Crystal record: Be3Zn3SSe5 (P3m1)

Be3Zn3SSe5 was modelled from Cd3Zn3SSe5 (P3m1; itself made from CdSe by substitution) by replacing Cd by Be.

Method
PBEsol: plane-wave DFT (VASP), gave the structure
HSE06: hybrid DFT (VASP), at the PBEsol geometry
PET-OMAD-S: machine-learned potential, relaxed for itself

Computing times, on virtual CPUs of a shared server
Method | k-points | One run
PBEsol (VASP) | 8×8×2 | 4.4 min on 1 CPU
LAK (VASP) | 8×8×2 | 29 min on 4 CPUs
HSE06 (VASP) | 5×5×1 | 8.1 min on 8 CPUs
PET-OMAD-S | n/a | under 1 s on 1 CPU
One run is the wall time to compute the 12-atom cell from scratch, at fixed geometry with those k-points, plus any analysis of its bands, orbitals and charges, which differs between methods.

The formation energy's elemental references include the S8 molecule.

Properties
Method | Band gap (eV) | Formation energy (eV/atom) | Volume per atom (Å³) | Bulk modulus (GPa)
PBEsol | 2.03 | −0.720 | 19.14 | n/a
HSE06 | 3.27 | n/a | n/a | n/a
PET-OMAD-S | n/a | −0.732 | 19.12 | 71

In PBEsol the gap is direct; the valence edge is mainly Se p; the conduction edge is mainly Zn s and S s.

Stability
At 0 K, PET-OMAD-S finds no imaginary vibration in a supercell of 48 atoms.

Structure
The crystal is trigonal (P3m1). Its primitive cell in fractional coordinates:
a, b, c = 3.765, 3.765, 18.706 Å; α, β, γ = 90°, 90°, 120°
S 0.3333 0.6667 0.7858
Zn 0.3333 0.6667 0.6628
Zn 0.6667 0.3333 0.8283
Zn 0.3333 0.6667 0.0104
Se 0.6667 0.3333 0.297
Se 0.3333 0.6667 0.1401
Se 0.6667 0.3333 0.6105
Se 0.3333 0.6667 0.4544
Se 0.6667 0.3333 0.9582
Be 0.6667 0.3333 0.1774
Be 0.3333 0.6667 0.335
Be 0.6667 0.3333 0.4918